Relaxed structures: WTe2

Biaxial strain was applied to WTe2 in the (0001) plane. Positive strain is tensile. The atoms and the rest of the lattice relaxed, so that the only stress is the imposed one.

WTe2 (P63/mmc), +0.8% biaxial strain in the (0001) plane, relaxed in rev-vdW-DF2 (VASP):
{"group": "P6_3/mmc", "cell": {"a": 3.564, "c": 14.056}, "sites": [["Te", "4f", "1/3", "2/3", 0.6211], ["W", "2c", "1/3", "2/3", 0.25]]}

WTe2 (P63/mmc), +1.6% biaxial strain in the (0001) plane, relaxed in rev-vdW-DF2 (VASP):
{"group": "P6_3/mmc", "cell": {"a": 3.592, "c": 14.002}, "sites": [["Te", "4f", "1/3", "2/3", 0.6214], ["W", "2c", "1/3", "2/3", 0.25]]}

WTe2 (P63/mmc), +2.4% biaxial strain in the (0001) plane, relaxed in rev-vdW-DF2 (VASP):
{"group": "P6_3/mmc", "cell": {"a": 3.621, "c": 13.947}, "sites": [["Te", "4f", "1/3", "2/3", 0.6217], ["W", "2c", "1/3", "2/3", 0.25]]}

WTe2 (P63/mmc), +2.4% biaxial strain in the (0001) plane, other dimensions held, relaxed in rev-vdW-DF2 (VASP):
{"group": "P6_3/mmc", "cell": {"a": 3.621, "c": 14.116}, "sites": [["Te", "4f", "1/3", "2/3", 0.6231], ["W", "2c", "1/3", "2/3", 0.25]]}
